Crystal record: Y3Cr3Co5Sn4 (P63mc)

The starting structure is that of Y3Co8Sn4 (P63mc), with the Co on one of its sites replaced by Cr.

VASP relaxed the atoms and the lattice in PBE, with PBE PAW potentials (Cr_pv, Co, Y_sv, Sn_d), a 520 eV cutoff, Gaussian smearing of 0.1 eV and 4×4×4 k-points along the computed cell's own vectors. The spins are collinear and spin–orbit coupling is left out, so no moment has an orbital part. An atom's moment is the part within a sphere round it, so the atoms' moments needn't add up to the cell's. In a test, such moments on V to Ni lay typically 0.2 to 0.4 μB from measured ordered moments. In a test, a search of spin orders like the one below ended with antiparallel spins for three in four known antiferromagnets, and with parallel ones for seven in eight ferromagnets.

Computing times, on virtual CPUs of a shared server
Method | k-points | Work | Runs | Total CPU time
PBE (VASP) | 4×4×4 | 1 cell of 30 atoms, relaxed | 6 | 23 h
A total includes any relaxation, mostly from another method's geometry, and further runs for band edges, spin states, other properties or references, whose cells and meshes can differ.

The PBE formation energy is against the pure elements, each relaxed by the same method, and has no fitted corrections. In a test on known compounds, such values lay typically 0.05 eV per atom from measured enthalpies, and over 0.18 in one case of ten. It doesn't show whether the crystal is stable against other compounds.

The crystal is hexagonal, P63mc (No. 186), with a = 9.020 Å, c = 7.564 Å. These and the sites are of the conventional cell, and the computed one has 30 atoms.

Element | Site | Position | Spin moment in PBE (μB)
Cr | 6c | 0.1550, 0.3100, 0.1656 | 2.54
Co | 6c | 0.0968, 0.1935, 0.4787 | 0.57
Co | 2a | 0, 0, 0.2295 | −0.01
Co | 2b | 2/3, 1/3, 0.3051 | 0.31
Y | 6c | 0.0625, 0.5312, 0.4956 | −0.05
Sn | 6c | 0.3459, 0.1729, 0.2949 | −0.05
Sn | 2b | 1/3, 2/3, 0.1702 | −0.07

Net spin moment of the 30-atom cell: PBE gives 19.46 μB
Formation energy: PBE gives −0.224 eV/atom
Volume: PBE gives 17.77 Å³ per atom

In PBE the state given has parallel spins, and no gap or one of under 0.1 eV. Its spins started with sizes of 3 μB on Cr and 2.5 μB on Co. The crystal was first relaxed from a start with parallel spins, and two other patterns of signs were then tried at that geometry. The first state is the one given. The nearest other had antiparallel spins that don't cancel, with a net moment of 15.24 μB for this cell, and lay 4 meV per atom of Co or Cr above it. So small a difference leaves the true order open. The relaxation kept the symmetry of the atoms and their starting spins. Any distortions of under 0.02 Å were then averaged out.